Relaxed structures: AlB2P2As

In AlB2P2As, every As atom was replaced by N or Sb. Each began in the structure of AlB2P2As, and the atoms and the lattice relaxed within its symmetry.

AlB2P2N (P3m1), unstable to distortion according to a learned potential, relaxed in PBE (VASP):
{"group": "P3m1", "cell": {"a": 2.802, "c": 9.964}, "sites": [["Al", "1a", 0, 0, 0.9436], ["B", "1b", "1/3", "2/3", 0.3904], ["B", "1c", "2/3", "1/3", 0.5963], ["N", "1c", "2/3", "1/3", 0.4405], ["P", "1a", 0, 0, 0.6914], ["P", "1b", "1/3", "2/3", 0.1879]]}

AlB2P2Sb (P3m1), relaxed in PBE (VASP):
{"group": "P3m1", "cell": {"a": 3.618, "c": 9.01}, "sites": [["Al", "1a", 0, 0, 0.0006], ["B", "1b", "1/3", "2/3", 0.3244], ["B", "1c", "2/3", "1/3", 0.6695], ["P", "1a", 0, 0, 0.7354], ["P", "1b", "1/3", "2/3", 0.1059], ["Sb", "1c", "2/3", "1/3", 0.4143]]}

AlB2P2Sb (P3m1), held on the lattice of AlB2P2As, relaxed in PBE (VASP):
{"group": "P3m1", "cell": {"a": 3.487, "c": 8.769}, "sites": [["Al", "1a", 0, 0, 0.9969], ["B", "1b", "1/3", "2/3", 0.3246], ["B", "1c", "2/3", "1/3", 0.6715], ["P", "1a", 0, 0, 0.7338], ["P", "1b", "1/3", "2/3", 0.1068], ["Sb", "1c", "2/3", "1/3", 0.4164]]}
